Relaxed structures: MgZnSe2

In MgZnSe2, every Mg atom was replaced by Cd or Hg. Each began in the structure of MgZnSe2, and the atoms and the lattice relaxed within its symmetry.

HgZnSe2 (P3m1), relaxed in LDA (GPAW):
{"group": "P3m1", "cell": {"a": 4.086, "c": 6.804}, "sites": [["Hg", "1b", "1/3", "2/3", 0.5163], ["Se", "1b", "1/3", "2/3", 0.8978], ["Se", "1c", "2/3", "1/3", 0.3557], ["Zn", "1c", "2/3", "1/3", 0.0021]]}

CdZnSe2 (P3m1), held on the lattice of MgZnSe2, relaxed in PBEsol (VASP):
{"group": "P3m1", "cell": {"a": 4.085, "c": 6.712}, "sites": [["Cd", "1b", "1/3", "2/3", 0.5121], ["Se", "1b", "1/3", "2/3", 0.8975], ["Se", "1c", "2/3", "1/3", 0.3606], ["Zn", "1c", "2/3", "1/3", 0.0018]]}

CdZnSe2 (P3m1), held on the lattice of MgZnSe2, relaxed in LDA (GPAW):
{"group": "P3m1", "cell": {"a": 4.029, "c": 6.64}, "sites": [["Cd", "1b", "1/3", "2/3", 0.5126], ["Se", "1b", "1/3", "2/3", 0.8971], ["Se", "1c", "2/3", "1/3", 0.3603], ["Zn", "1c", "2/3", "1/3", 0.0021]]}
